Crystal record: Ru2Co3Ni3 (P4mm)

This crystal was modelled from Fe2Co3Ni3 (P4mm; itself made from Ni3Fe by substitution) by replacing Fe by Ru.

Method
VASP relaxed the cell in PBEsol, with PBE PAW potentials (Co, Ni, Ru_pv), a 500 eV cutoff, Gaussian smearing of 0.1 eV. That geometry also served for r2SCAN (VASP). A copy was also relaxed with the machine-learned potential MACE-MPA-0.

Computing times, on virtual CPUs of a shared server
Method | k-points | One run
PBEsol (VASP) | 10×10×5 | 2.3 min on 6 CPUs
r2SCAN (VASP) | 10×10×5 | 5.6 min on 6 CPUs
MACE-MPA-0 | n/a | under 1 s on 1 CPU
One run is the wall time to compute the 8-atom cell from scratch, at fixed geometry with those k-points, plus any analysis of its bands, orbitals and charges, which differs between methods.

The density of states is a broadened average over interpolated bands, and can be 20% or more from the value at the Fermi level itself. The spins were started parallel, and another order may lie lower.

Properties
Property | PBEsol | MACE-MPA-0 | r2SCAN
Formation energy (eV/atom) | 0.145 | 0.140 | n/a
Spin moment per atom (μB) | 0.61 | n/a | 1.31
Volume per atom (Å³) | 11.09 | 11.75 | n/a
Bulk modulus (GPa) | n/a | 218 | n/a
Density of states at E_F (states/eV per atom) | 1.59 | n/a | 0.85

It has no band gap in PBEsol, and the states at the Fermi level are mainly Co d, Ni d and Ru d.

Stability
At 0 K, MACE-MPA-0 finds no imaginary vibration in a supercell of 32 atoms. In PBEsol it is unstable against its elements.

Structure
The crystal is tetragonal (P4mm). Its primitive cell in JSON:
{"lattice_angstrom": [[3.5386, 0.0, 0.0], [0.0, 3.5386, 0.0], [0.0, 0.0, 7.0822]], "species": ["Ru", "Ru", "Co", "Co", "Co", "Ni", "Ni", "Ni"], "fractional": [[0.0, 0.0, 0.0049], [0.0, 0.0, 0.4963], [0.5, 0.0, 0.2501], [0.0, 0.5, 0.2501], [0.5, 0.5, 0.4964], [0.5, 0.5, 0.0028], [0.5, 0.0, 0.7497], [0.0, 0.5, 0.7497]]}